Crystal record: LaLuSi2 (Amm2)

This crystal was built from YSi (Cmcm) by replacing 50% of the Y by Lu in an ordered pattern, then replacing Y by La.

Our DFT code relaxed the cell in r2SCAN, with our DFT code's soft PAW datasets, plane waves to 500 eV, Gaussian smearing of 0.1 eV. A copy was also relaxed with the hybrid HSE06 (our DFT code) and PBEsol (our DFT code).

Computing times, on virtual CPUs of a shared AMD EPYC server
Method | k-points | One run
r2SCAN (our DFT code) | 10×10×10 | 85 s on 1 CPU
r2SCAN (GPAW) | 10×10×10 | not given
PBEsol (our DFT code) | 10×10×10 | 73 s on 1 CPU
MS-B86bl (VASP) | 10×10×10 | not given
r2SCAN+D3(BJ) (our DFT code) | 10×10×10 | 56 s on 1 CPU
HSEsol (our DFT code) | 8×8×8 | 54 s on 4 CPUs
HSE06 (our DFT code) | 8×8×8 | 58 s on 4 CPUs
One run is the wall time to compute the 4-atom cell from scratch, at fixed geometry with those k-points, plus any analysis of its bands, orbitals and charges, which differs between methods.

HSE06 tends to make a metal's bands too wide and its moments too large, so a GGA is often nearer to measurement. The density of states is a broadened average over interpolated bands, and can be 20% or more from the value at the Fermi level itself.

data_LaLuSi2
_symmetry_space_group_name_H-M 'Amm2'
_symmetry_Int_Tables_number 38
_cell_length_a 3.878
_cell_length_b 4.382
_cell_length_c 10.861
_cell_angle_alpha 90
_cell_angle_beta 90
_cell_angle_gamma 90
loop_
_atom_site_label
_atom_site_fract_x
_atom_site_fract_y
_atom_site_fract_z
Si1 0 0 0.4333
Si2 0.5 0 0.5768
Lu1 0 0 0.1335
La1 0.5 0 0.8564

At 0 K, PBEsol finds no imaginary vibration at the zone centre.

Formation energy (eV/atom): r2SCAN gives −0.750, HSE06 gives −0.780, PBEsol gives −0.752
Volume per atom (Å³): r2SCAN gives 23.07, HSE06 gives 23.04, PBEsol gives 22.28
Bulk modulus (GPa): r2SCAN gives 81, HSE06 gives 84, PBEsol gives 84
Density of states at E_F (states/eV per atom): r2SCAN gives 0.62, HSE06 gives 0.54, PBEsol gives 0.69
Shear modulus (GPa): r2SCAN gives 50, HSE06 gives 55, PBEsol gives 50
Debye temperature from elasticity (K): r2SCAN gives 318, HSE06 gives 334, PBEsol gives 317

It has no band gap in r2SCAN, and the states at the Fermi level are mainly Lu d and La d. It has none in HSEsol or HSE06 either. Local-orbital optB88-vdW in the program CP2K has no result, as it failed a test of convergence.